Relaxed structures: Bi2Se3

In a sheet of Bi2Se3, a fraction x of the Bi atoms was replaced by Sb. Every composition used one cell of 15 atoms with 6 of these sites, and the atoms and the in-plane lattice relaxed.

A sheet of Bi2Sb4Se9, relaxed in PBEsol (VASP):
15
Lattice="-0.0014 6.9957 0 -6.0591 -3.4967 0 0 0 19.6142" pbc="T T F"
Se -4.132 -2.384 6.369
Se -5.967 1.113 6.361
Se -2.021 1.273 6.369
Sb -4.046 2.329 7.918
Sb 0 2.338 7.918
Bi -2.015 5.826 7.922
Se -4.04 0.001 9.807
Se -2.018 3.502 9.807
Se -0.004 6.992 9.807
Sb -4.034 -2.328 11.696
Sb -2.02 1.16 11.696
Bi -0.007 4.667 11.692
Se -6.059 -1.271 13.245
Se -3.948 2.385 13.245
Se -2.113 -1.112 13.253
